Relaxed structures: BaSrCuO2Br

Films of BaSrCuO2Br with (11-20) faces were cut to different thicknesses. Each has the bulk's composition, and bare surfaces. Indices refer to the conventional cell of the ordered crystal (R3m). The in-plane lattice was held at the bulk's, and all atoms relaxed.

BaSrCuO2Br (R3m), relaxed in LDA (VASP):
{"group": "R3m", "cell": {"a": 4.1, "c": 28.347}, "sites": [["Ba", "3a", 0, 0, 0.2545], ["Br", "3a", 0, 0, 0.0055], ["Cu", "3a", 0, 0, 0.4972], ["O", "3a", 0, 0, 0.4346], ["O", "3a", 0, 0, 0.5597], ["Sr", "3a", 0, 0, 0.7485]]}

The (11-20) surface of BaSrCuO2Br (R3m), 4.1 Å film, relaxed in LDA (VASP):
12
Lattice="9.74 0.0009 0 -1.7271 6.8893 0 0 0 15.0431" pbc="T T F"
Ba 1.85 1.725 6.436
Br 8.81 3.582 6.449
O 6.623 0.132 6.742
O 1.392 6.629 6.794
Cu 3.145 6.831 6.767
Sr 6.225 5.217 6.854
Sr 7.089 1.772 8.189
O 2.255 3.185 8.249
Cu 4.009 3.386 8.276
O 5.759 3.576 8.301
Br 9.674 0.138 8.594
Ba 0.986 5.169 8.607

The (11-20) surface of BaSrCuO2Br (R3m), 6.1 Å film, relaxed in LDA (VASP):
18
Lattice="9.74 0.0009 0 -1.7271 6.8893 0 0 0 17.0861" pbc="T T F"
Ba 1.887 1.782 6.424
Br 8.704 3.46 6.412
O 1.428 6.727 6.62
Sr 6.146 5.176 6.691
Cu 3.192 6.878 6.694
O 6.676 0.146 6.791
Br 9.692 0.061 8.543
Sr 6.961 1.681 8.543
O 2.326 2.944 8.543
Cu 4.041 3.394 8.543
O 5.756 3.842 8.543
Ba 1.02 5.196 8.543
O 6.676 0.146 10.295
Sr 6.146 5.176 10.395
Cu 3.192 6.878 10.393
O 1.428 6.727 10.466
Ba 1.887 1.782 10.662
Br 8.704 3.46 10.674

The (11-20) surface of BaSrCuO2Br (R3m), 8.2 Å film, relaxed in LDA (VASP):
24
Lattice="9.74 0.0009 0 -1.7271 6.8893 0 0 0 19.1292" pbc="T T F"
Ba 1.864 1.779 6.377
Br 8.696 3.457 6.436
O 1.415 6.721 6.602
Cu 4.899 0.002 6.706
O 6.647 0.146 6.846
Sr 6.143 5.174 6.774
O 2.345 2.972 8.433
Br 9.68 0.054 8.462
Sr 6.957 1.72 8.506
Cu 4.064 3.406 8.524
Ba 1.05 5.173 8.479
O 5.786 3.848 8.612
O 6.649 0.403 10.517
Sr 6.093 5.165 10.623
Cu 3.201 6.851 10.605
Ba 1.914 1.728 10.65
Br 8.817 3.499 10.667
O 1.481 6.416 10.697
O 5.783 3.591 12.283
Sr 7.006 1.73 12.355
Cu 4.035 3.447 12.423
O 2.278 3.277 12.527
Br 9.559 0.012 12.694
Ba 1 5.224 12.752
